Relaxed structures: RbAuI4O12

One point defect at a time was put into RbAuI4O12: Au-on-I antisite (site 1 of 2); I vacancy (site 2 of 2); O interstitial. The perfect cell has 36 atoms. Its lattice was held, and the atoms relaxed.

RbAuI4O12 (C2), relaxed in r2SCAN:
{"group": "C2", "cell": {"a": 13.646, "b": 5.543, "c": 8.402, "beta": 108.79}, "sites": [["Au", "2b", 0, 0.1687, 0.5], ["I", "4c", 0.1541, 0.4745, 0.345], ["I", "4c", 0.1783, 0.4254, 0.8326], ["O", "4c", 0.0293, 0.5485, 0.2004], ["O", "4c", 0.1009, 0.1504, 0.7302], ["O", "4c", 0.1181, 0.1655, 0.4085], ["O", "4c", 0.1507, 0.6365, 0.5294], ["O", "4c", 0.1987, 0.3005, 0.0395], ["O", "4c", 0.2023, 0.8346, 0.1971], ["Rb", "2a", 0, 0.0004, 0]]}

RbAuI4O12 (C2), relaxed in r2SCAN+D3(BJ)-ATM:
{"group": "C2", "cell": {"a": 13.536, "b": 5.451, "c": 8.382, "beta": 108.92}, "sites": [["Au", "2a", 0, 0.1623, 0], ["I", "4c", 0.1549, 0.4751, 0.845], ["I", "4c", 0.1775, 0.4286, 0.3318], ["O", "4c", 0.0289, 0.545, 0.6975], ["O", "4c", 0.1013, 0.1451, 0.2315], ["O", "4c", 0.1197, 0.1608, 0.9103], ["O", "4c", 0.1482, 0.6409, 0.0275], ["O", "4c", 0.1998, 0.3033, 0.5402], ["O", "4c", 0.2021, 0.8387, 0.6987], ["Rb", "2b", 0, 0.0041, 0.5]]}

RbAuI4O12 (C2), relaxed in HSE06:
{"group": "C2", "cell": {"a": 13.802, "b": 5.779, "c": 8.38, "beta": 108.11}, "sites": [["Au", "2b", 0, 0.1856, 0.5], ["I", "4c", 0.1505, 0.4755, 0.3415], ["I", "4c", 0.1806, 0.4158, 0.8336], ["O", "4c", 0.0286, 0.5601, 0.2072], ["O", "4c", 0.1007, 0.1658, 0.7249], ["O", "4c", 0.112, 0.182, 0.3988], ["O", "4c", 0.1551, 0.6213, 0.5319], ["O", "4c", 0.1963, 0.2926, 0.0363], ["O", "4c", 0.2029, 0.8231, 0.1958], ["Rb", "2a", 0, 0.9834, 0]]}

A neutral Au-on-I antisite (site 1 of 2) in RbAuI4O12 (C2), 36-atom cell, spin-polarized, relaxed in r2SCAN:
36
Lattice="6.8231 -2.7717 0.0205 4.0933 2.7717 7.9661 -2.7299 -5.5434 7.9457" pbc="T T T"
O 2.26 -0.905 1.706
O 4.88 -1.803 2.093
O 7.36 -1.568 3.36
Au 5.515 -1.736 3.97
O 0.503 -2.058 4.196
O 3.581 -1.823 4.594
I 2.984 -0.091 5.075
O 6.206 -1.955 5.822
O 4.354 -5.043 6.254
O 1.915 -3.59 6.325
O 4.202 0.192 6.361
I 0.193 -3.175 6.632
O 8.696 -1.058 6.624
I 7.01 -0.469 6.671
O 1.386 -6.654 7.62
Rb 4.009 -2.57 7.841
O 1.297 -1.187 7.789
Rb 4.16 2.654 8
O -0.01 -3.919 8.261
O 6.555 -1.082 8.312
O 4.139 -5.74 8.949
I 1.195 -5.903 9.256
I 7.789 -3.268 9.444
O 6.006 -3.74 9.546
O 3.822 0.255 9.55
O 1.708 -1.98 10.293
Au 5.073 -5.353 10.55
I 5.132 -0.176 10.693
O 4.444 -1.899 11.126
O 1.017 -4.733 11.661
O 7.441 -2.252 11.673
Au 2.673 -1.869 12.044
O 5.505 -4.724 12.279
O 7.805 -4.665 13.091
I 7.046 -2.93 13.311
O 3.601 -1.978 13.773

A neutral Au-on-I antisite (site 1 of 2) in RbAuI4O12 (C2), 36-atom cell, spin-polarized, relaxed in PBEsol:
36
Lattice="6.7154 -2.8188 0.0873 4.1073 2.8188 7.7602 -2.6081 -5.6376 7.6729" pbc="T T T"
Rb 0.041 -0.033 0.082
O 2.177 -0.912 1.654
O 4.743 -1.877 2.09
O 7.253 -1.603 3.293
Au 5.423 -1.762 3.937
O 0.521 -2.112 4.186
O 3.516 -1.831 4.589
I 2.952 -0.049 5.01
O 6.156 -1.944 5.761
O 4.357 -5.181 6.077
O 2.005 -3.749 6.107
O 4.243 0.285 6.225
I 0.284 -3.26 6.437
O 8.657 -1.061 6.518
I 6.969 -0.417 6.565
O 1.458 -6.791 7.326
O 1.375 -1.242 7.431
Rb 4.034 -2.672 7.642
O 0.125 -4.031 8.087
O 6.534 -1.056 8.224
O 4.124 -5.744 8.695
I 1.263 -5.999 8.98
I 7.782 -3.331 9.177
O 5.993 -3.847 9.284
O 3.842 0.338 9.316
O 1.871 -2.009 9.91
Au 5.049 -5.449 10.283
I 5.2 -0.106 10.414
O 4.569 -1.884 10.794
O 1.091 -4.87 11.233
O 7.486 -2.354 11.275
Au 2.787 -1.902 11.671
O 5.486 -4.851 12.002
O 7.793 -4.768 12.735
I 7.035 -3.011 12.943
O 3.667 -2.037 13.412

A neutral Au-on-I antisite (site 1 of 2) in RbAuI4O12 (C2), 36-atom cell, spin-polarized, relaxed in r2SCAN+D3(BJ)-ATM:
36
Lattice="6.7682 -2.7256 0.006 4.0435 2.7256 7.9331 -2.7247 -5.4512 7.9272" pbc="T T T"
O 2.235 -0.878 1.688
O 4.833 -1.818 2.055
O 7.305 -1.581 3.333
Au 5.459 -1.76 3.934
O 0.477 -1.969 4.165
O 3.523 -1.833 4.54
I 2.936 -0.102 5.043
O 6.143 -1.972 5.79
O 4.305 -4.947 6.248
O 1.885 -3.491 6.293
O 4.159 0.156 6.33
I 0.164 -3.084 6.623
O 8.621 -1.046 6.573
I 6.931 -0.464 6.616
O 1.359 -6.529 7.575
Rb 3.949 -2.514 7.844
O 1.277 -1.145 7.758
Rb 4.119 2.602 7.943
O -0.015 -3.822 8.258
O 6.491 -1.058 8.269
O 4.069 -5.648 8.907
I 1.18 -5.796 9.221
I 7.725 -3.186 9.405
O 5.942 -3.655 9.51
O 3.768 0.228 9.5
O 1.682 -1.961 10.255
Au 5.008 -5.269 10.506
I 5.082 -0.163 10.658
O 4.407 -1.882 11.128
O 0.993 -4.64 11.628
O 7.379 -2.18 11.626
Au 2.626 -1.856 12.018
O 5.421 -4.641 12.239
O 7.695 -4.599 13.034
I 6.946 -2.859 13.255
O 3.532 -1.954 13.757

A neutral Au-on-I antisite (site 1 of 2) in RbAuI4O12 (C2), 36-atom cell, spin-polarized, relaxed in HSE06:
36
Lattice="6.9006 -2.8895 0.0777 4.2064 2.8895 8.0123 -2.6942 -5.7791 7.9346" pbc="T T T"
O 2.279 -0.984 1.788
O 4.931 -1.748 2.216
O 7.425 -1.523 3.413
Au 5.609 -1.655 4.063
O 0.548 -2.322 4.235
O 3.714 -1.738 4.768
I 3.105 -0.018 5.177
O 6.329 -1.882 5.885
O 4.495 -5.284 6.228
O 2.022 -3.856 6.309
O 4.34 0.357 6.4
I 0.31 -3.434 6.588
O 8.819 -1.086 6.744
I 7.152 -0.476 6.805
O 1.435 -6.995 7.715
Rb 4.161 -2.794 7.785
O 1.354 -1.313 7.826
Rb 4.234 2.772 8.121
O 0.079 -4.213 8.181
O 6.662 -1.139 8.398
O 4.337 -6.012 8.986
I 1.222 -6.194 9.307
I 7.913 -3.492 9.507
O 6.151 -3.971 9.63
O 3.916 0.351 9.633
O 1.781 -2.021 10.335
Au 5.238 -5.577 10.607
I 5.226 -0.194 10.701
O 4.515 -1.911 11.012
O 1.081 -4.961 11.683
O 7.58 -2.459 11.743
Au 2.812 -1.902 12.027
O 5.682 -4.951 12.356
O 8.068 -4.807 13.185
I 7.301 -3.1 13.4
O 3.811 -2.037 13.698

A neutral I vacancy (site 2 of 2) in RbAuI4O12 (C2), 36-atom cell, spin-polarized, relaxed in r2SCAN:
35
Lattice="6.8231 -2.7717 0.0205 4.0933 2.7717 7.9661 -2.7299 -5.5434 7.9457" pbc="T T T"
O 2.355 -1.054 1.534
O 4.849 -1.904 2.312
O 7.441 -1.741 3.424
O 0.746 -1.984 4.081
Au 5.588 -1.767 4.157
O 3.723 -1.838 4.907
I 2.856 -0.165 5.101
O 6.315 -2.028 5.97
O 4.299 -5.279 6.309
O 1.893 -3.708 6.342
O 3.814 0.545 6.415
I 0.19 -3.202 6.604
O 6.699 -0.734 6.647
O 1.585 -1.167 7.635
O 1.762 -6.707 7.702
Rb 4.086 -2.819 7.902
O 6.879 -0.96 7.864
Rb -2.606 -5.539 8.008
O -0.087 -3.848 8.257
I 1.332 -6.016 9.293
I 8.108 -3.23 9.288
O 6.357 -3.613 9.416
O 3.997 0.181 9.463
O 3.994 -5.271 9.565
O 1.956 -1.98 10.143
I 5.304 -0.211 10.628
I 5.336 -5.591 10.714
O 4.587 -1.865 11.219
O 0.848 -4.882 11.618
O 7.555 -2.172 11.682
Au 2.74 -1.882 11.974
O 4.882 -4.58 12.109
O 7.72 -4.725 12.771
I 7.034 -2.995 13.208
O 3.508 -1.973 13.788

A neutral I vacancy (site 2 of 2) in RbAuI4O12 (C2), 36-atom cell, spin-polarized, relaxed in PBEsol:
35
Lattice="6.7154 -2.8188 0.0873 4.1073 2.8188 7.7602 -2.6081 -5.6376 7.6729" pbc="T T T"
Rb 0.099 -0.016 0.09
O 2.327 -1.137 1.474
O 4.849 -1.888 2.34
O 7.389 -1.648 3.575
O 0.748 -2.038 3.993
Au 5.504 -1.675 4.194
O 3.626 -1.799 4.85
I 2.68 -0.138 4.939
O 4.334 -5.366 6.075
O 1.943 -3.837 6.106
O 6.036 -1.833 6.078
O 3.542 0.727 6.235
I 0.24 -3.287 6.4
O 7.116 -0.922 6.537
O 1.593 -1.254 7.282
O 1.899 -6.797 7.426
Rb 4.007 -2.971 7.737
O 7.248 -1.048 7.786
O 0.003 -3.948 8.076
I 1.421 -6.098 9.023
I 8.063 -3.319 9.027
O 6.301 -3.763 9.136
O 4.013 0.178 9.148
O 4.015 -5.37 9.337
O 2.04 -2.053 9.782
I 5.347 -0.2 10.307
I 5.408 -5.603 10.466
O 4.66 -1.892 10.882
O 0.887 -5.008 11.168
O 7.569 -2.311 11.24
Au 2.811 -1.941 11.606
O 4.944 -4.517 11.82
O 7.682 -4.837 12.436
I 7.024 -3.063 12.834
O 3.553 -2.041 13.42

A neutral O interstitial in RbAuI4O12 (C2), 36-atom cell, relaxed in r2SCAN:
37
Lattice="6.8231 -2.7717 0.0205 4.0933 2.7717 7.9661 -2.7299 -5.5434 7.9457" pbc="T T T"
O 2.21 -1.03 1.526
O 4.655 -2.023 2.149
O 7.291 -1.832 3.128
Au 5.454 -1.828 3.947
O 0.694 -1.93 4.161
O 3.614 -1.843 4.682
I 2.89 -0.184 5.303
O 6.251 -1.955 5.761
O 4.406 -5.049 6.184
O 4.26 0.224 6.383
O 1.886 -3.642 6.459
O 8.695 -1.027 6.533
I 0.177 -3.119 6.655
I 6.988 -0.47 6.685
O 1.407 -6.73 7.568
O 1.466 -1.136 7.7
Rb 4.13 2.725 7.942
Rb 4.093 -2.767 8.018
O -0.175 -3.789 8.295
O 6.618 -1.198 8.294
O 3.42 -5.586 8.804
I 1.222 -6.03 9.228
I 8.021 -3.2 9.365
O 6.32 -3.762 9.628
O 3.912 0.257 9.564
O 3.873 -4.925 9.985
O 1.998 -1.931 10.165
I 5.286 -0.095 10.667
I 5.459 -5.746 10.83
O 4.623 -1.808 11.258
O 7.568 -2.013 11.613
O 0.544 -4.693 11.818
Au 2.778 -1.791 11.985
O 4.985 -4.864 12.306
O 7.746 -4.553 12.756
I 7.106 -2.808 13.168
O 3.516 -1.889 13.813

A neutral O interstitial in RbAuI4O12 (C2), 36-atom cell, relaxed in PBEsol:
37
Lattice="6.7154 -2.8188 0.0873 4.1073 2.8188 7.7602 -2.6081 -5.6376 7.6729" pbc="T T T"
O 2.156 -1.123 1.454
O 4.619 -2.041 2.092
O 7.274 -1.843 3.076
Au 5.437 -1.844 3.869
O 0.73 -1.996 4.169
O 3.601 -1.883 4.602
I 2.903 -0.167 5.164
O -0.588 -4.715 5.729
O 6.222 -1.981 5.671
O 4.377 -5.13 5.991
O 4.293 0.24 6.242
O 1.901 -3.771 6.337
O 8.672 -1.056 6.414
I 0.203 -3.151 6.492
I 6.957 -0.466 6.57
O 1.499 -6.833 7.24
O 1.52 -1.181 7.374
Rb 4.12 -2.826 7.783
Rb 4.129 2.771 7.774
O -0.166 -3.826 8.161
O 6.614 -1.241 8.194
O 3.449 -5.639 8.531
I 1.289 -6.125 8.918
I 8.001 -3.24 9.122
O 6.293 -3.849 9.385
O 3.914 0.276 9.36
O 3.925 -5.007 9.688
O 2.096 -1.958 9.826
I 5.337 -0.082 10.418
I 5.563 -5.81 10.568
O 4.693 -1.834 10.998
O 7.566 -2.071 11.216
O 0.742 -4.834 11.354
Au 2.829 -1.814 11.651
O 4.94 -4.958 12.044
O 7.667 -4.617 12.408
I 7.052 -2.834 12.803

A neutral O interstitial in RbAuI4O12 (C2), 36-atom cell, relaxed in r2SCAN+D3(BJ)-ATM:
37
Lattice="6.7682 -2.7256 0.006 4.0435 2.7256 7.9331 -2.7247 -5.4512 7.9272" pbc="T T T"
O 2.173 -0.996 1.533
O 4.615 -2.011 2.122
O 7.24 -1.81 3.119
Au 5.402 -1.829 3.926
O 0.652 -1.88 4.132
O 3.56 -1.848 4.653
I 2.845 -0.188 5.28
O 6.192 -1.954 5.743
O 4.357 -4.993 6.177
O 1.867 -3.567 6.417
O 4.211 0.196 6.375
O 8.622 -0.988 6.479
I 0.153 -3.059 6.624
I 6.911 -0.445 6.644
O 1.357 -6.597 7.54
O 1.432 -1.102 7.663
Rb 4.081 2.695 7.906
Rb 4.048 -2.699 7.977
O -0.182 -3.722 8.272
O 6.566 -1.163 8.263
O 3.372 -5.472 8.767
I 1.193 -5.907 9.208
I 7.953 -3.129 9.321
O 3.861 0.225 9.504
O 6.244 -3.674 9.588
O 3.809 -4.816 9.96
O 1.955 -1.934 10.116
I 5.231 -0.097 10.622
I 5.401 -5.625 10.798
O 4.579 -1.811 11.228
O 7.512 -1.959 11.57
O 0.544 -4.606 11.787
Au 2.73 -1.805 11.938
O 4.9 -4.739 12.263
O 7.639 -4.511 12.679
I 7.008 -2.765 13.107
O 3.461 -1.895 13.769

A neutral O interstitial in RbAuI4O12 (C2), 36-atom cell, relaxed in HSE06:
37
Lattice="6.9006 -2.8895 0.0777 4.2064 2.8895 8.0123 -2.6942 -5.7791 7.9346" pbc="T T T"
O 2.217 -1.129 1.584
O 4.63 -2.061 2.292
O 7.325 -1.82 3.076
O 3.36 0.749 3.856
Au 5.555 -1.828 4.006
O 0.811 -2.141 4.202
O 3.789 -1.838 4.871
I 3.183 -5.782 5.378
I 3.057 -0.164 5.36
O -0.444 -4.744 5.804
O 6.44 -1.951 5.756
O 4.621 -5.123 6.184
O 4.43 0.338 6.373
O 1.977 -3.828 6.581
O 8.874 -1.086 6.561
I 0.289 -3.261 6.683
I 7.185 -0.523 6.719
O 1.444 -7.146 7.644
O 1.576 -1.199 7.801
Rb 4.226 -2.874 8.049
Rb 4.24 2.754 8.005
O -0.164 -3.927 8.284
O 6.776 -1.257 8.298
O 3.462 -6.026 8.81
I 1.252 -6.389 9.261
I 8.126 -3.382 9.488
O 6.44 -3.976 9.683
O 3.973 0.35 9.679
O 4.022 -5.206 9.808
O 2.018 -1.922 10.309
I 5.541 -6.003 10.743
I 5.371 -0.111 10.687
O 4.663 -1.805 11.189
O 7.631 -2.211 11.754
Au 2.903 -1.76 12.062
O 5.139 -5.139 12.229
O 8.04 -4.619 13.056
